Relaxed structures: Cu2Al9

Shear strain was applied to Cu2Al9 between [010] and [100]. The strain is the decrease of the right angle between them, in hundredths of a radian. Only the atoms relaxed in the strained cells.

Cu2Al9 (P21/c), +2.25% shear strain between [010] and [100], relaxed in r2SCAN (VASP):
{"group": "P-1", "cell": {"a": 6.158, "b": 6.269, "c": 8.887, "alpha": 89.83, "beta": 82.16, "gamma": 88.71}, "sites": [["Al", "1a", 0, 0, 0], ["Al", "1g", 0, 0.5, 0.5], ["Al", "2i", 0.0855, 0.7938, 0.268], ["Al", "2i", 0.0865, 0.7098, 0.7661], ["Al", "2i", 0.1989, 0.3879, 0.9524], ["Al", "2i", 0.2005, 0.1112, 0.4525], ["Al", "2i", 0.3828, 0.717, 0.5062], ["Al", "2i", 0.3841, 0.7797, 0.0086], ["Al", "2i", 0.3926, 0.0162, 0.7362], ["Al", "2i", 0.3983, 0.4776, 0.2375], ["Cu", "2i", 0.2733, 0.3749, 0.6615], ["Cu", "2i", 0.2761, 0.1243, 0.1608]]}

Cu2Al9 (P21/c), +2.25% shear strain between [010] and [100], relaxed in PBEsol (VASP):
{"group": "P-1", "cell": {"a": 6.191, "b": 6.26, "c": 8.941, "alpha": 89.83, "beta": 82.39, "gamma": 88.71}, "sites": [["Al", "1a", 0, 0, 0], ["Al", "1g", 0, 0.5, 0.5], ["Al", "2i", 0.0855, 0.7922, 0.2666], ["Al", "2i", 0.0862, 0.7115, 0.7647], ["Al", "2i", 0.1981, 0.3893, 0.952], ["Al", "2i", 0.1999, 0.1101, 0.452], ["Al", "2i", 0.3846, 0.7165, 0.5063], ["Al", "2i", 0.3859, 0.7807, 0.0085], ["Al", "2i", 0.3946, 0.0165, 0.736], ["Al", "2i", 0.3997, 0.4782, 0.2371], ["Cu", "2i", 0.2727, 0.3753, 0.6613], ["Cu", "2i", 0.2757, 0.1244, 0.1604]]}

Cu2Al9 (P21/c), +4.5% shear strain between [010] and [100], relaxed in r2SCAN (VASP):
{"group": "P-1", "cell": {"a": 6.159, "b": 6.27, "c": 8.887, "alpha": 89.65, "beta": 82.16, "gamma": 87.42}, "sites": [["Al", "1a", 0, 0, 0], ["Al", "1g", 0, 0.5, 0.5], ["Al", "2i", 0.0854, 0.7957, 0.2691], ["Al", "2i", 0.0862, 0.7112, 0.7655], ["Al", "2i", 0.1977, 0.387, 0.9521], ["Al", "2i", 0.2024, 0.111, 0.452], ["Al", "2i", 0.3824, 0.7153, 0.5054], ["Al", "2i", 0.3843, 0.7766, 0.0099], ["Al", "2i", 0.389, 0.0133, 0.7365], ["Al", "2i", 0.4012, 0.4739, 0.2388], ["Cu", "2i", 0.2715, 0.3742, 0.6618], ["Cu", "2i", 0.278, 0.1235, 0.1598]]}

Cu2Al9 (P21/c), +4.5% shear strain between [010] and [100], relaxed in PBEsol (VASP):
{"group": "P-1", "cell": {"a": 6.192, "b": 6.262, "c": 8.941, "alpha": 89.66, "beta": 82.39, "gamma": 87.42}, "sites": [["Al", "1a", 0, 0, 0], ["Al", "1g", 0, 0.5, 0.5], ["Al", "2i", 0.0849, 0.7939, 0.2674], ["Al", "2i", 0.0861, 0.7128, 0.7641], ["Al", "2i", 0.1973, 0.3885, 0.9517], ["Al", "2i", 0.2016, 0.1101, 0.4514], ["Al", "2i", 0.3839, 0.7154, 0.5056], ["Al", "2i", 0.3864, 0.7783, 0.0098], ["Al", "2i", 0.3914, 0.0142, 0.7364], ["Al", "2i", 0.4018, 0.4753, 0.2381], ["Cu", "2i", 0.2717, 0.375, 0.6614], ["Cu", "2i", 0.2774, 0.124, 0.1596]]}

Cu2Al9 (P21/c), +6.75% shear strain between [010] and [100], relaxed in r2SCAN (VASP):
{"group": "P-1", "cell": {"a": 6.161, "b": 6.272, "c": 8.887, "alpha": 89.48, "beta": 82.16, "gamma": 86.13}, "sites": [["Al", "1a", 0, 0, 0], ["Al", "1g", 0, 0.5, 0.5], ["Al", "2i", 0.0845, 0.7122, 0.7652], ["Al", "2i", 0.0852, 0.7979, 0.2703], ["Al", "2i", 0.1963, 0.3854, 0.9514], ["Al", "2i", 0.2057, 0.1113, 0.4508], ["Al", "2i", 0.3812, 0.7142, 0.5048], ["Al", "2i", 0.384, 0.0109, 0.7378], ["Al", "2i", 0.384, 0.7721, 0.0113], ["Al", "2i", 0.4038, 0.4702, 0.2401], ["Cu", "2i", 0.2702, 0.3739, 0.6619], ["Cu", "2i", 0.2812, 0.1223, 0.1582]]}

Cu2Al9 (P21/c), +6.75% shear strain between [010] and [100], relaxed in PBEsol (VASP):
{"group": "P-1", "cell": {"a": 6.194, "b": 6.264, "c": 8.941, "alpha": 89.49, "beta": 82.39, "gamma": 86.13}, "sites": [["Al", "1a", 0, 0, 0], ["Al", "1g", 0, 0.5, 0.5], ["Al", "2i", 0.0843, 0.7957, 0.2683], ["Al", "2i", 0.0857, 0.7138, 0.7641], ["Al", "2i", 0.1961, 0.3872, 0.9512], ["Al", "2i", 0.2043, 0.1103, 0.4503], ["Al", "2i", 0.3828, 0.7145, 0.505], ["Al", "2i", 0.3867, 0.7753, 0.0112], ["Al", "2i", 0.3877, 0.0121, 0.7374], ["Al", "2i", 0.4038, 0.4722, 0.239], ["Cu", "2i", 0.2708, 0.3748, 0.6615], ["Cu", "2i", 0.2793, 0.1234, 0.1585]]}
